Relaxed structures: SnGeBi4Te8

Biaxial strain was applied to SnGeBi4Te8 in the (001) plane. Positive strain is tensile. Indices refer to the conventional cell of the ordered crystal (C2/m). The atoms and the rest of the lattice relaxed, so that the only stress is the imposed one.

SnGeBi4Te8 (C2/m), relaxed in PBE (GPAW):
{"group": "C2/m", "cell": {"a": 27.303, "b": 4.404, "c": 7.66, "beta": 95.54}, "sites": [["Bi", "4i", 0.2051, 0, 0.07], ["Bi", "4i", 0.2061, 0.5, 0.5693], ["Ge", "2d", 0, 0.5, 0.5], ["Sn", "2a", 0, 0, 0], ["Te", "4i", 0.0613, 0, 0.3623], ["Te", "4i", 0.0629, 0.5, 0.8447], ["Te", "4i", 0.1407, 0.5, 0.2155], ["Te", "4i", 0.1409, 0, 0.7125]]}

SnGeBi4Te8 (C2/m), -0.75% biaxial strain in the (001) plane, relaxed in PBE (GPAW):
{"group": "C2/m", "cell": {"a": 27.089, "b": 4.376, "c": 7.716, "beta": 95.89}, "sites": [["Bi", "4i", 0.2054, 0, 0.0705], ["Bi", "4i", 0.2065, 0.5, 0.57], ["Ge", "2d", 0, 0.5, 0.5], ["Sn", "2a", 0, 0, 0], ["Te", "4i", 0.0614, 0, 0.3623], ["Te", "4i", 0.063, 0.5, 0.8447], ["Te", "4i", 0.1407, 0.5, 0.2159], ["Te", "4i", 0.141, 0, 0.7129]]}

SnGeBi4Te8 (C2/m), -1.5% biaxial strain in the (001) plane, relaxed in PBE (GPAW):
{"group": "C2/m", "cell": {"a": 26.886, "b": 4.343, "c": 7.792, "beta": 96.38}, "sites": [["Bi", "4i", 0.2058, 0, 0.0729], ["Bi", "4i", 0.2069, 0.5, 0.5723], ["Ge", "2d", 0, 0.5, 0.5], ["Sn", "2a", 0, 0, 0], ["Te", "4i", 0.0615, 0, 0.362], ["Te", "4i", 0.063, 0.5, 0.8445], ["Te", "4i", 0.1407, 0.5, 0.2166], ["Te", "4i", 0.1412, 0, 0.7135]]}

SnGeBi4Te8 (C2/m), -2.25% biaxial strain in the (001) plane, relaxed in PBE (GPAW):
{"group": "C2/m", "cell": {"a": 26.684, "b": 4.31, "c": 7.882, "beta": 96.89}, "sites": [["Bi", "4i", 0.2063, 0, 0.0759], ["Bi", "4i", 0.2074, 0.5, 0.5748], ["Ge", "2d", 0, 0.5, 0.5], ["Sn", "2a", 0, 0, 0], ["Te", "4i", 0.0615, 0, 0.3612], ["Te", "4i", 0.0629, 0.5, 0.8438], ["Te", "4i", 0.1408, 0.5, 0.2166], ["Te", "4i", 0.1415, 0, 0.7138]]}

SnGeBi4Te8 (C2/m), -2.25% biaxial strain in the (001) plane, other dimensions held, relaxed in PBE (GPAW):
{"group": "C2/m", "cell": {"a": 26.682, "b": 4.31, "c": 7.652, "beta": 95.35}, "sites": [["Bi", "4i", 0.2067, 0, 0.0724], ["Bi", "4i", 0.2073, 0.5, 0.5692], ["Ge", "2d", 0, 0.5, 0.5], ["Sn", "2a", 0, 0, 0], ["Te", "4i", 0.0615, 0, 0.3622], ["Te", "4i", 0.0631, 0.5, 0.8438], ["Te", "4i", 0.1398, 0.5, 0.2164], ["Te", "4i", 0.1414, 0, 0.7154]]}
